Relaxed structures: Ag2TlAlS4

In Ag2TlAlS4, a fraction x of the Ag atoms was replaced by Cu. Every composition used one cell of 8 atoms with 2 of these sites, and the atoms and the lattice relaxed.

Ag2TlAlS4 (I-4), relaxed in PBEsol (VASP):
{"group": "I-4", "cell": {"a": 5.737, "c": 11.039}, "sites": [["Ag", "2b", 0, 0, 0.5], ["Ag", "2d", 0, 0.5, 0.75], ["Al", "2c", 0, 0.5, 0.25], ["S", "8g", 0.2276, 0.2637, 0.3646], ["Tl", "2a", 0, 0, 0]]}

Ag2TlAlS4 (I-4), relaxed in OFR2 (VASP):
{"group": "I-4", "cell": {"a": 5.779, "c": 10.993}, "sites": [["Ag", "2b", 0, 0, 0.5], ["Ag", "2d", 0, 0.5, 0.75], ["Al", "2c", 0, 0.5, 0.25], ["S", "8g", 0.2269, 0.2669, 0.3643], ["Tl", "2a", 0, 0, 0]]}

Ag2TlAlS4 (I-4), relaxed in HSE06 (VASP):
{"group": "I-4", "cell": {"a": 5.846, "c": 10.995}, "sites": [["Ag", "2b", 0, 0, 0.5], ["Ag", "2d", 0, 0.5, 0.75], ["Al", "2c", 0, 0.5, 0.25], ["S", "8g", 0.225, 0.7286, 0.1348], ["Tl", "2a", 0, 0, 0]]}

Ag2TlAlS4 (I-4), relaxed in LDA (SIESTA):
{"group": "I-4", "cell": {"a": 5.701, "c": 11.028}, "sites": [["Ag", "2b", 0, 0, 0.5], ["Ag", "2d", 0, 0.5, 0.75], ["Al", "2c", 0, 0.5, 0.25], ["S", "8g", 0.2274, 0.2608, 0.3645], ["Tl", "2a", 0, 0, 0]]}

CuAgTlAlS4 (I-4), relaxed in PBEsol (VASP):
{"group": "I-4", "cell": {"a": 5.611, "c": 10.775}, "sites": [["Ag", "2d", 0, 0.5, 0.75], ["Al", "2c", 0, 0.5, 0.25], ["Cu", "2b", 0, 0, 0.5], ["S", "8g", 0.2095, 0.2451, 0.3719], ["Tl", "2a", 0, 0, 0]]}

CuAgTlAlS4 (I-4), relaxed in OFR2 (VASP):
{"group": "I-4", "cell": {"a": 5.646, "c": 10.725}, "sites": [["Ag", "2d", 0, 0.5, 0.75], ["Al", "2c", 0, 0.5, 0.25], ["Cu", "2b", 0, 0, 0.5], ["S", "8g", 0.2078, 0.2472, 0.3719], ["Tl", "2a", 0, 0, 0]]}

CuAgTlAlS4 (I-4), relaxed in LDA (SIESTA):
{"group": "I-4", "cell": {"a": 5.573, "c": 10.771}, "sites": [["Ag", "2d", 0, 0.5, 0.75], ["Al", "2c", 0, 0.5, 0.25], ["Cu", "2b", 0, 0, 0.5], ["S", "8g", 0.2101, 0.2432, 0.3717], ["Tl", "2a", 0, 0, 0]]}

Cu2TlAlS4 (I-4), relaxed in PBEsol (VASP):
{"group": "I-4", "cell": {"a": 5.41, "c": 10.838}, "sites": [["Al", "2c", 0, 0.5, 0.25], ["Cu", "2b", 0, 0, 0.5], ["Cu", "2d", 0, 0.5, 0.75], ["S", "8g", 0.2259, 0.2279, 0.3646], ["Tl", "2a", 0, 0, 0]]}

Cu2TlAlS4 (I-4), relaxed in OFR2 (VASP):
{"group": "I-4", "cell": {"a": 5.425, "c": 10.857}, "sites": [["Al", "2c", 0, 0.5, 0.25], ["Cu", "2b", 0, 0, 0.5], ["Cu", "2d", 0, 0.5, 0.75], ["S", "8g", 0.2248, 0.2293, 0.3642], ["Tl", "2a", 0, 0, 0]]}

Cu2TlAlS4 (I-4), relaxed in HSE06 (VASP):
{"group": "I-4", "cell": {"a": 5.47, "c": 10.899}, "sites": [["Al", "2c", 0, 0.5, 0.25], ["Cu", "2b", 0, 0, 0.5], ["Cu", "2d", 0, 0.5, 0.75], ["S", "8g", 0.2269, 0.2398, 0.3653], ["Tl", "2a", 0, 0, 0]]}
